Relaxed structures: Ca2MgCu3Sn4

In Ca2MgCu3Sn4, one Cu atom in 9 (8-fold site) was replaced by Li or Ni. All runs used one cell of 30 atoms, in which the atoms and the lattice relaxed.

Ca2MgCu3Sn4 (C222), relaxed in PBEsol:
{"group": "C222", "cell": {"a": 6.136, "b": 6.161, "c": 11.453}, "sites": [["Ca", "4k", 0.25, 0.25, 0.7452], ["Cu", "2b", 0, 0.5, 0], ["Cu", "4k", 0.25, 0.25, 0.3659], ["Mg", "2a", 0, 0, 0], ["Sn", "2c", 0, 0.5, 0.5], ["Sn", "2d", 0, 0, 0.5], ["Sn", "4k", 0.25, 0.25, 0.1465]]}

Ca2MgCu3Sn4 (C222), relaxed in HISS:
{"group": "C222", "cell": {"a": 6.113, "b": 6.115, "c": 11.963}, "sites": [["Ca", "4k", 0.25, 0.25, 0.259], ["Cu", "2b", 0, 0.5, 0], ["Cu", "4k", 0.25, 0.25, 0.6388], ["Mg", "2a", 0, 0, 0], ["Sn", "2c", 0, 0.5, 0.5], ["Sn", "2d", 0, 0, 0.5], ["Sn", "4k", 0.25, 0.25, 0.8524]]}

Li substituting for Cu (8-fold site) in Ca2MgCu3Sn4 (C222), 1 in 9, relaxed in PBEsol:
{"group": "C222", "cell": {"a": 6.143, "b": 18.48, "c": 11.591}, "sites": [["Ca", "4k", 0.25, 0.25, 0.741], ["Ca", "8l", 0.245, 0.0825, 0.2598], ["Cu", "4g", 0, 0.3316, 0], ["Cu", "4k", 0.25, 0.25, 0.3655], ["Cu", "8l", 0.2485, 0.4162, 0.6333], ["Li", "2a", 0, 0, 0], ["Mg", "2b", 0, 0.5, 0], ["Mg", "4g", 0, 0.1676, 0], ["Sn", "2c", 0, 0.5, 0.5], ["Sn", "2d", 0, 0, 0.5], ["Sn", "4h", 0, 0.1668, 0.5], ["Sn", "4h", 0, 0.3327, 0.5], ["Sn", "4k", 0.25, 0.25, 0.1482], ["Sn", "8l", 0.2381, 0.4127, 0.8503]]}

Li substituting for Cu (8-fold site) in Ca2MgCu3Sn4 (C222), 1 in 9, relaxed in HISS:
{"group": "C222", "cell": {"a": 6.117, "b": 18.347, "c": 12.091}, "sites": [["Ca", "4k", 0.25, 0.25, 0.735], ["Ca", "8l", 0.2442, 0.0822, 0.2634], ["Cu", "4g", 0, 0.333, 0], ["Cu", "4k", 0.25, 0.25, 0.3613], ["Cu", "8l", 0.2471, 0.4159, 0.6375], ["Li", "2a", 0, 0, 0], ["Mg", "2b", 0, 0.5, 0], ["Mg", "4g", 0, 0.168, 0], ["Sn", "2c", 0, 0.5, 0.5], ["Sn", "2d", 0, 0, 0.5], ["Sn", "4h", 0, 0.1668, 0.5], ["Sn", "4h", 0, 0.3327, 0.5], ["Sn", "4k", 0.25, 0.25, 0.1491], ["Sn", "8l", 0.2385, 0.4125, 0.8493]]}

Li substituting for Cu (8-fold site) in Ca2MgCu3Sn4 (C222), 1 in 9, relaxed in HSE06:
{"group": "C222", "cell": {"a": 6.134, "b": 18.406, "c": 12.072}, "sites": [["Ca", "4k", 0.25, 0.25, 0.7364], ["Ca", "8l", 0.2445, 0.0822, 0.2624], ["Cu", "4g", 0, 0.3327, 0], ["Cu", "4k", 0.25, 0.25, 0.3613], ["Cu", "8l", 0.2474, 0.416, 0.6376], ["Li", "2a", 0, 0, 0], ["Mg", "2b", 0, 0.5, 0], ["Mg", "4g", 0, 0.1679, 0], ["Sn", "2c", 0, 0.5, 0.5], ["Sn", "2d", 0, 0, 0.5], ["Sn", "4h", 0, 0.1668, 0.5], ["Sn", "4h", 0, 0.3327, 0.5], ["Sn", "4k", 0.25, 0.25, 0.1487], ["Sn", "8l", 0.2392, 0.4128, 0.8498]]}

Ni substituting for Cu (8-fold site) in Ca2MgCu3Sn4 (C222), 1 in 9, relaxed in PBEsol:
{"group": "C222", "cell": {"a": 6.131, "b": 18.454, "c": 11.422}, "sites": [["Ca", "4k", 0.25, 0.25, 0.7469], ["Ca", "8l", 0.2423, 0.4146, 0.2545], ["Cu", "4g", 0, 0.3345, 0], ["Cu", "4k", 0.25, 0.25, 0.3656], ["Cu", "8l", 0.2496, 0.0835, 0.6347], ["Mg", "2b", 0, 0.5, 0], ["Mg", "4g", 0, 0.1664, 0], ["Ni", "2a", 0, 0, 0], ["Sn", "2c", 0, 0.5, 0.5], ["Sn", "2d", 0, 0, 0.5], ["Sn", "4h", 0, 0.1667, 0.5], ["Sn", "4h", 0, 0.3335, 0.5], ["Sn", "4k", 0.25, 0.25, 0.1458], ["Sn", "8l", 0.2366, 0.0788, 0.8547]]}

Ni substituting for Cu (8-fold site) in Ca2MgCu3Sn4 (C222), 1 in 9, relaxed in HISS:
{"group": "C222", "cell": {"a": 6.147, "b": 18.462, "c": 11.763}, "sites": [["Ca", "4k", 0.25, 0.25, 0.7474], ["Ca", "8l", 0.2375, 0.4138, 0.255], ["Cu", "4g", 0, 0.3338, 0], ["Cu", "4k", 0.25, 0.25, 0.3624], ["Cu", "8l", 0.2479, 0.0831, 0.6384], ["Mg", "2b", 0, 0.5, 0], ["Mg", "4g", 0, 0.1667, 0], ["Ni", "2a", 0, 0, 0], ["Sn", "2c", 0, 0.5, 0.5], ["Sn", "2d", 0, 0, 0.5], ["Sn", "4h", 0, 0.1667, 0.5], ["Sn", "4h", 0, 0.3337, 0.5], ["Sn", "4k", 0.25, 0.25, 0.146], ["Sn", "8l", 0.2295, 0.0765, 0.8553]]}

Ni substituting for Cu (8-fold site) in Ca2MgCu3Sn4 (C222), 1 in 9, relaxed in HSE06:
{"group": "C222", "cell": {"a": 6.174, "b": 18.569, "c": 11.706}, "sites": [["Ca", "4k", 0.25, 0.25, 0.748], ["Ca", "8l", 0.2387, 0.414, 0.2538], ["Cu", "4g", 0, 0.3341, 0], ["Cu", "4k", 0.25, 0.25, 0.3631], ["Cu", "8l", 0.2485, 0.0833, 0.6377], ["Mg", "2b", 0, 0.5, 0], ["Mg", "4g", 0, 0.1669, 0], ["Ni", "2a", 0, 0, 0], ["Sn", "2c", 0, 0.5, 0.5], ["Sn", "2d", 0, 0, 0.5], ["Sn", "4h", 0, 0.1667, 0.5], ["Sn", "4h", 0, 0.3337, 0.5], ["Sn", "4k", 0.25, 0.25, 0.1455], ["Sn", "8l", 0.2312, 0.0772, 0.8559]]}
